Relaxed structures: Nb2CSi

Hydrostatic pressure was applied to Nb2CSi. The atoms and the lattice relaxed at each pressure.

Nb2CSi (R-3m), unstable to distortion according to a learned potential, relaxed in PBE (Quantum ESPRESSO):
{"group": "R-3m", "cell": {"a": 3.179, "c": 19.542}, "sites": [["C", "3a", 0, 0, 0], ["Nb", "6c", 0, 0, 0.2727], ["Si", "3b", 0, 0, 0.5]]}

Nb2CSi (R-3m), at 5 GPa, relaxed in PBE (Quantum ESPRESSO):
{"group": "R-3m", "cell": {"a": 3.154, "c": 19.366}, "sites": [["C", "3a", 0, 0, 0], ["Nb", "6c", 0, 0, 0.2721], ["Si", "3b", 0, 0, 0.5]]}

Nb2CSi (R-3m), at 5 GPa, relaxed in r2SCAN (VASP):
{"group": "R-3m", "cell": {"a": 3.188, "c": 18.867}, "sites": [["C", "3a", 0, 0, 0], ["Nb", "6c", 0, 0, 0.2712], ["Si", "3b", 0, 0, 0.5]]}

Nb2CSi (R-3m), at 10 GPa, relaxed in PBE (Quantum ESPRESSO):
{"group": "R-3m", "cell": {"a": 3.132, "c": 19.195}, "sites": [["C", "3a", 0, 0, 0], ["Nb", "6c", 0, 0, 0.2716], ["Si", "3b", 0, 0, 0.5]]}

Nb2CSi (R-3m), at 10 GPa, relaxed in r2SCAN (VASP):
{"group": "R-3m", "cell": {"a": 3.169, "c": 18.67}, "sites": [["C", "3a", 0, 0, 0], ["Nb", "6c", 0, 0, 0.2706], ["Si", "3b", 0, 0, 0.5]]}

Nb2CSi (R-3m), at 15 GPa, relaxed in PBE (Quantum ESPRESSO):
{"group": "R-3m", "cell": {"a": 3.113, "c": 19.029}, "sites": [["C", "3a", 0, 0, 0], ["Nb", "6c", 0, 0, 0.2711], ["Si", "3b", 0, 0, 0.5]]}

Nb2CSi (R-3m), at 15 GPa, relaxed in r2SCAN (VASP):
{"group": "R-3m", "cell": {"a": 3.153, "c": 18.487}, "sites": [["C", "3a", 0, 0, 0], ["Nb", "6c", 0, 0, 0.2701], ["Si", "3b", 0, 0, 0.5]]}
